Relaxed structures: NiAl7

One point defect at a time was put into NiAl7: H interstitial; C interstitial; N interstitial. The perfect cell has 32 atoms. Its lattice was held, and the atoms relaxed.

NiAl7 (C2/m), relaxed in PBEsol:
{"group": "C2/m", "cell": {"a": 5.545, "b": 5.545, "c": 8.265, "beta": 109.6}, "sites": [["Al", "2b", 0, 0.5, 0], ["Al", "4i", 0.2479, 0.5, 0.4954], ["Al", "8j", 0.1335, 0.2501, 0.7659], ["Ni", "2a", 0, 0, 0]]}

A neutral H interstitial in NiAl7 (C2/m), 32-atom cell, relaxed in PBEsol:
33
Lattice="0 -7.8417 0 7.8417 0 0 -1.9604 -1.9604 7.7864" pbc="T T T"
Ni 7.608 -4.098 0.05
Al 1.955 -7.788 1.815
Al 5.871 -7.811 1.802
Al -0.032 -5.885 1.807
Al 3.892 -5.83 1.803
Al 1.918 -3.877 1.776
Al 5.821 -3.894 1.809
Al -0.016 -1.943 1.776
Al 3.915 -1.908 1.815
Al 1.958 -5.826 3.806
Al 1.954 -1.907 3.817
Al 5.877 -1.903 3.807
Al -0.003 -7.814 3.891
Al 3.924 -7.779 3.915
Al 5.87 -5.834 3.855
Al -0.011 -3.872 3.883
Al 3.89 -3.864 3.89
Al 1.952 -7.809 5.925
Al 5.86 -7.833 5.942
Al 0.065 -5.859 5.862
Al 3.87 -5.843 5.941
Al 1.954 -3.858 5.912
Al 5.844 -3.796 5.862
Al 0.003 -1.907 5.912
Al 3.894 -1.91 5.926
H -1.226 -5.087 7
Ni 1.968 -9.732 7.78
Al -0.025 -7.81 7.75
Al 3.87 -7.832 7.769
Ni 1.828 -5.799 7.755
Al 3.894 -3.887 7.75
Al 0.054 -3.807 7.755
Ni -1.939 -2.034 7.756

A neutral C interstitial in NiAl7 (C2/m), 32-atom cell, relaxed in PBEsol:
33
Lattice="0 -7.8417 0 7.8417 0 0 -1.9604 -1.9604 7.7864" pbc="T T T"
Ni 3.958 -3.916 0.043
Ni 3.916 -7.837 0.063
Al 1.948 -5.869 0.063
Al 5.894 -5.874 0.058
Ni 7.817 -3.896 0.063
Al 1.953 -1.973 0.068
Al 5.885 -1.964 0.063
Ni -0.005 -0.037 0.083
Al 5.881 -7.842 1.84
Al 3.907 -5.899 1.841
Al 5.885 -3.921 1.84
Al 1.962 -7.842 1.892
Al 0.018 -5.91 1.863
Al 1.96 -3.92 1.871
Al 0.014 -1.937 1.864
Al 3.902 -1.935 1.861
Al 5.879 -5.983 3.898
Al 1.963 -5.899 3.911
Al 1.964 -1.939 3.912
Al 5.878 -1.862 3.894
Al 0.018 -7.844 4.001
Al 3.899 -7.845 4.001
Al 0.102 -3.918 4.015
Al 3.822 -3.918 4.018
C 5.883 -3.923 3.956
Al 1.961 -7.843 6.021
Al 5.88 -7.841 6.041
Al 0.028 -5.9 6.049
Al 3.897 -5.896 6.048
Al 1.96 -3.921 6.072
Al 5.881 -3.924 6.072
Al 0.018 -1.946 6.072
Al 3.895 -1.942 6.052

A neutral N interstitial in NiAl7 (C2/m), 32-atom cell, relaxed in PBEsol:
33
Lattice="0 -7.8417 0 7.8417 0 0 -1.9604 -1.9604 7.7864" pbc="T T T"
Al 1.905 -5.923 0.014
Al 5.816 -5.888 0.009
Ni 7.75 -3.955 0.009
Al 5.774 -1.955 0.014
Ni 3.861 -7.844 0.062
Al 1.954 -1.915 0.059
Al 5.833 -7.844 1.843
Al -0.058 -5.889 1.81
Al 3.859 -5.87 1.842
Al 1.912 -3.921 1.761
Al 5.814 -3.92 1.809
Al -0.059 -1.949 1.756
Al 1.888 -7.836 1.853
Al 3.868 -1.973 1.859
Al 5.818 -5.886 3.839
Al -0.057 -3.918 3.848
Al 1.901 -1.959 3.835
Al -0.058 -7.83 3.925
Al 1.914 -5.88 3.851
Al 3.875 -3.92 3.926
Al 5.825 -1.947 3.851
Al 3.862 -7.841 3.978
N -0.066 -3.926 5.885
Al 1.954 -3.928 5.939
Al -0.066 -1.907 5.943
Al 1.906 -7.846 5.978
Al 5.817 -7.841 5.979
Al -0.054 -5.936 6.005
Al 3.863 -5.887 5.98
Al 5.767 -3.915 6.011
Al 3.858 -1.955 5.977
Ni 5.803 -9.775 7.767
Ni 1.925 -5.898 7.767
